Relaxed structures: Co3Zn2

The amount of Al in Co3Zn2 was varied, by putting it in place of one Co atom (site 3 of 6) in cells of 30 and 10 atoms. In each cell the atoms and the lattice relaxed.

Al substituting for Co (site 3 of 6) in Co3Zn2 (P3m1), 5.56% Al, spin-polarized, relaxed in PBEsol (VASP):
{"group": "P31m", "cell": {"a": 4.403, "c": 20.553}, "sites": [["Al", "1a", 0, 0, 0.6478], ["Co", "1a", 0, 0, 0.0423], ["Co", "1a", 0, 0, 0.2439], ["Co", "1a", 0, 0, 0.8564], ["Co", "2b", "1/3", "2/3", 0.0421], ["Co", "2b", "1/3", "2/3", 0.2438], ["Co", "2b", "1/3", "2/3", 0.6514], ["Co", "2b", "1/3", "2/3", 0.8579], ["Co", "3c", 0, 0.3321, 0.9498], ["Co", "3c", 0, 0.3465, 0.5567], ["Zn", "1a", 0, 0, 0.4583], ["Zn", "2b", "1/3", "2/3", 0.4555], ["Zn", "3c", 0, 0.3331, 0.3433], ["Zn", "3c", 0, 0.3334, 0.1438], ["Zn", "3c", 0, 0.3381, 0.7563]]}

Al substituting for Co (site 3 of 6) in Co3Zn2 (P3m1), 16.7% Al, spin-polarized, relaxed in PBEsol (VASP):
10
Lattice="2.5924 0 0 -1.2962 2.2451 0 0 0 20.4256" pbc="T T T"
Co 0 1.497 0.986
Co 1.296 0.748 2.864
Zn 0 1.497 4.913
Al 1.296 0.748 7.261
Co 0 1.497 9.129
Zn 1.296 0.748 11.122
Zn 0 1.497 13.417
Co 1.296 0.748 15.436
Zn 0 1.497 17.467
Co 1.296 0.748 19.534
